Crystal record: Cd2VO4 (I4/mmm)

This crystal was built from Pb2MnO4 (I4/mmm; itself made from Sr2CuO4 by substitution) by replacing Pb by Cd, then replacing Mn by V.

VASP relaxed the cell in PBEsol, with PBE PAW potentials (O, V_sv, Cd), a 520 eV cutoff, Gaussian smearing of 0.1 eV. A copy was also relaxed with the machine-learned potential CHGNet 0.3.0.

Computing times, on virtual CPUs of a shared server
Method | k-points | One run
PBEsol (VASP) | 7×7×7 | 3 min on 4 CPUs
CHGNet 0.3.0 | n/a | under 1 s on 1 CPU
One run is the wall time to compute the 14-atom cell from scratch, at fixed geometry with those k-points, plus any analysis of its bands, orbitals and charges, which differs between methods.

A machine-learned potential finds that this structure, once disturbed, distorts and gains at least 115 meV per atom. The density of states is a broadened average over interpolated bands, and can be 20% or more from the value at the Fermi level itself. The orbitals' densities at the program's own Fermi level add up to more than the PBEsol density of states. Two such values in three are over 10% too low, and some by half. The properties listed below are for a state without spin. A further run found that under PBEsol a magnetic state lies lower, so the missing moment comes from the set-up and isn't that functional's prediction.

The crystal is tetragonal (I4/mmm). Its 14-atom cell in extended XYZ format, in Å:
14
Lattice="3.6786 -3.6786 0 3.6791 3.6791 0 -1.8393 1.8393 6.0377" pbc="T T T"
O 3.679 -1.839 0
O 0 0 1.976
O 1.839 -1.839 4.062
O 5.518 0 0
O 3.679 1.84 0
O 3.679 0 1.976
O 1.84 1.84 4.062
O 1.839 0 0
V 0 0 0
V 3.679 0 0
Cd 0 0 4.175
Cd 1.839 -1.839 1.863
Cd 3.679 0 4.175
Cd 1.84 1.84 1.863

Property | Method and value
Formation energy (eV/atom) | PBEsol gives −1.538
Volume per atom (Å³) | PBEsol gives 11.67, CHGNet 0.3.0 gives 12.52
Density of states within 0.4 eV of E_F (states/eV per atom) | PBEsol gives 0.40

It has no band gap in PBEsol, and the states at the Fermi level are mainly V d.

At 0 K, CHGNet 0.3.0 finds it unstable, with imaginary vibration at the zone centre (down to 233i cm⁻¹).